Gd2Au2Cd (P4/mbm)

The starting structure is that of Tm2Au2In (P42/mnm), with Tm replaced by Gd, and In replaced by Cd.

Method
VASP relaxed the atoms and the lattice in PBE+U, with PBE PAW potentials (Cd, Gd, Au), a 520 eV cutoff, Gaussian smearing of 0.1 eV, U = 6 eV on Gd f and 3×3×4 k-points along the computed cell's own vectors. The spins are collinear and spin–orbit coupling is left out, so no moment has an orbital part. An atom's moment is the part within a sphere round it, so the atoms' moments needn't add up to the cell's. In a test, a search of spin orders like the one below ended with antiparallel spins for three in four known antiferromagnets, and with parallel ones for seven in eight ferromagnets.

Computing times, on virtual CPUs of a shared Intel Xeon server
Method | k-points | Work | Runs | Total CPU time
PBE+U (VASP) | 3×3×4 | 1 cell of 20 atoms, relaxed | 5 | 29 h
A total includes any relaxation, mostly from another method's geometry, and further runs for band edges, spin states, other properties or references, whose cells and meshes can differ.

The PBE+U formation energy is against the pure elements, each relaxed by the same method, and has no fitted corrections. In a test on known compounds, such values lay typically 0.05 eV per atom from measured enthalpies, and over 0.18 in one case of ten. It doesn't show whether the crystal is stable against other compounds.

Results
Property | Method and value
Net spin moment of the 20-atom cell | PBE+U gives 60.94 μB
Formation energy | PBE+U gives −0.723 eV/atom
Volume | PBE+U gives 24.56 Å³ per atom

In PBE+U the state given has parallel spins, and no gap or one of under 0.1 eV. Its spins started with sizes of 7 μB on Gd. The crystal was first relaxed from a start with parallel spins, and two other patterns of signs were then tried at that geometry. The first state is the one given. The nearest other had antiparallel spins that don't cancel, with a net moment of 46.12 μB for this cell, and lay 11 meV per atom of Gd above it. An order that wasn't tried may lie lower. The relaxation kept the symmetry of the atoms and their starting spins. Any distortions of under 0.02 Å were then averaged out. The crystal started in the space group P42/mnm and ended in P4/mbm.

Structure
The crystal is tetragonal (P4/mbm). Its 20-atom cell in fractional coordinates:
a, b, c = 7.991, 7.991, 7.693 Å; α, β, γ = 90°, 90°, 90°
Cd 0 0.5 0.25
Cd 0.5 0 0.75
Cd 0 0.5 0.75
Cd 0.5 0 0.25
Gd 0.1707 0.8293 0.5
Gd 0.8293 0.1707 0.5
Gd 0.3293 0.3293 0
Gd 0.6707 0.6707 0
Gd 0.6707 0.6707 0.5
Gd 0.3293 0.3293 0.5
Gd 0.8293 0.1707 0
Gd 0.1707 0.8293 0
Au 0.3712 0.6288 0.25
Au 0.6288 0.3712 0.25
Au 0.1288 0.1288 0.75
Au 0.8712 0.8712 0.75
Au 0.6288 0.3712 0.75
Au 0.3712 0.6288 0.75
Au 0.8712 0.8712 0.25
Au 0.1288 0.1288 0.25

Spin moments in μB, in the same order of atoms:
PBE+U: 0.02 0.02 0.02 0.02 7.00 7.00 7.00 7.00 7.00 7.00 7.00 7.00 0.04 0.04 0.04 0.04 0.04 0.04 0.04 0.04